Relaxed structures: Pt4S3Se3Te2

One point defect at a time was put into Pt4S3Se3Te2: Se vacancy (site 2 of 3); Se vacancy (site 3 of 3). The perfect cell has 24 atoms. Its lattice was held, and the atoms relaxed.

Pt4S3Se3Te2 (Pm), relaxed in PBE+D3(BJ) (VASP):
{"group": "Pm", "cell": {"a": 4.944, "b": 3.764, "c": 13.014, "beta": 90.44}, "sites": [["Pt", "1a", 0.0142, 0, 0.5053], ["Pt", "1a", 0.981, 0, 0.9878], ["Pt", "1b", 0.0329, 0.5, 0.2625], ["Pt", "1b", 0.981, 0.5, 0.7443], ["S", "1a", 0.217, 0, 0.824], ["S", "1b", 0.2362, 0.5, 0.588], ["S", "1b", 0.7912, 0.5, 0.4234], ["Se", "1a", 0.3053, 0, 0.3462], ["Se", "1a", 0.7198, 0, 0.6623], ["Se", "1b", 0.7082, 0.5, 0.9054], ["Te", "1a", 0.7415, 0, 0.1722], ["Te", "1b", 0.2717, 0.5, 0.0785]]}

A neutral Se vacancy (site 2 of 3) in Pt4S3Se3Te2 (Pm), 24-atom cell, relaxed in PBE+D3(BJ) (VASP):
23
Lattice="-4.9441 3.7637 -0.0209 4.9441 3.7637 0.0209 -0.0453 -3.7637 -13.0143" pbc="T T T"
Te -1.345 -1.875 -12.006
Te -1.345 1.875 -12.006
Te -3.681 0 -10.832
Te 1.276 0 -10.702
Pt -0.179 -1.894 -9.586
Pt -0.179 1.894 -9.586
Se -1.551 3.764 -8.562
Se -1.521 0 -8.513
S -3.962 1.84 -7.469
S 0.982 1.924 -7.448
Pt -0.114 0 -6.425
Pt -0.133 3.764 -6.369
S -1.203 1.907 -5.342
S 3.741 1.856 -5.321
Se 1.314 0 -4.368
Pt 0.029 1.916 -3.347
Pt 0.029 5.611 -3.347
S -1.036 3.764 -2.342
S 3.833 3.764 -2.231
Se 1.465 1.928 -1.296
Se 1.465 5.6 -1.296
Pt -4.827 3.764 -0.229
Pt 0.127 3.764 -0.169

A neutral Se vacancy (site 3 of 3) in Pt4S3Se3Te2 (Pm), 24-atom cell, relaxed in PBE+D3(BJ) (VASP):
23
Lattice="-4.9441 3.7637 -0.0209 4.9441 3.7637 0.0209 -0.0453 -3.7637 -13.0143" pbc="T T T"
Te -1.387 -1.868 -11.94
Te -1.387 1.868 -11.94
Te -3.6 0 -10.843
Te 1.199 0 -10.725
Pt -0.165 -1.901 -9.573
Pt -0.165 1.901 -9.573
Se -1.519 3.764 -8.535
S -3.963 1.901 -7.54
S 0.981 1.863 -7.52
Pt -0.08 0 -6.485
Pt -0.102 3.764 -6.442
S -1.182 1.848 -5.399
S 3.762 1.915 -5.379
Se 1.383 0 -4.365
Se 1.356 3.764 -4.4
Pt 0.075 1.875 -3.341
Pt 0.075 5.653 -3.341
S -1.11 3.764 -2.335
S 3.866 3.764 -2.241
Se 1.413 1.9 -1.218
Se 1.413 5.627 -1.218
Pt -4.841 3.764 -0.161
Pt 0.074 3.764 -0.149
